YCu2Sb (P63/mmc)

This crystal was modelled from YPd2Sb (P63/mmc) by replacing Pd by Cu.

Method
The geometry is from r2SCAN (VASP, 500 eV cutoff) under symmetry constraints. Values from PBEsol (VASP), the machine-learned potential PET-OMat-S and MS0 (VASP) follow a separate relaxation.

Computing times, on virtual CPUs of a shared Intel Xeon server
Method | k-points | One run
r2SCAN (VASP) | 10×10×5 | 3.8 min on 4 CPUs
PBEsol (VASP) | 10×10×5 | 2.6 min on 1 CPU
MS0 (VASP) | 10×10×5 | 3.5 min on 12 CPUs
HSE06 (VASP) | 10×10×6 | 86 min on 16 CPUs
PET-OMat-S | n/a | under 1 s on 1 CPU
One run is the wall time to compute the 8-atom cell from scratch, at fixed geometry with those k-points, plus any analysis of its bands, orbitals and charges, which differs between methods. HSE06 (VASP) takes its exact exchange from every second k-point along each axis.

MS0 is the first meta-GGA “made simple”. The density of states is a broadened average over interpolated bands, and can be 20% or more from the value at the Fermi level itself.

Structure
The crystal is hexagonal (P63/mmc). Its primitive cell in extended XYZ format, in Å:
8
Lattice="4.4046 0 0 -2.2023 3.8145 0 0 0 8.9209" pbc="T T T"
Y 0 2.543 2.23
Y 2.202 1.271 6.691
Cu 0 2.543 5.407
Cu 2.202 1.271 3.514
Cu 2.202 1.271 0.947
Cu 0 2.543 7.974
Sb 0 0 0
Sb 0 0 4.46

Stability
At 0 K, PET-OMat-S finds no imaginary vibration in a supercell of 32 atoms.

Properties
Property | Method and value
Formation energy (eV/atom) | r2SCAN gives −0.541, PBEsol gives −0.510, PET-OMat-S gives −0.466, MS0 gives −0.565
Volume per atom (Å³) | r2SCAN gives 18.74, PBEsol gives 18.18, PET-OMat-S gives 19.04, MS0 gives 18.34
Bulk modulus (GPa) | PET-OMat-S gives 83
Density of states at E_F (states/eV per atom) | r2SCAN gives 0.10, PBEsol gives 0.12, MS0 gives 0.11

It has no band gap in r2SCAN. It has none in HSE06 either.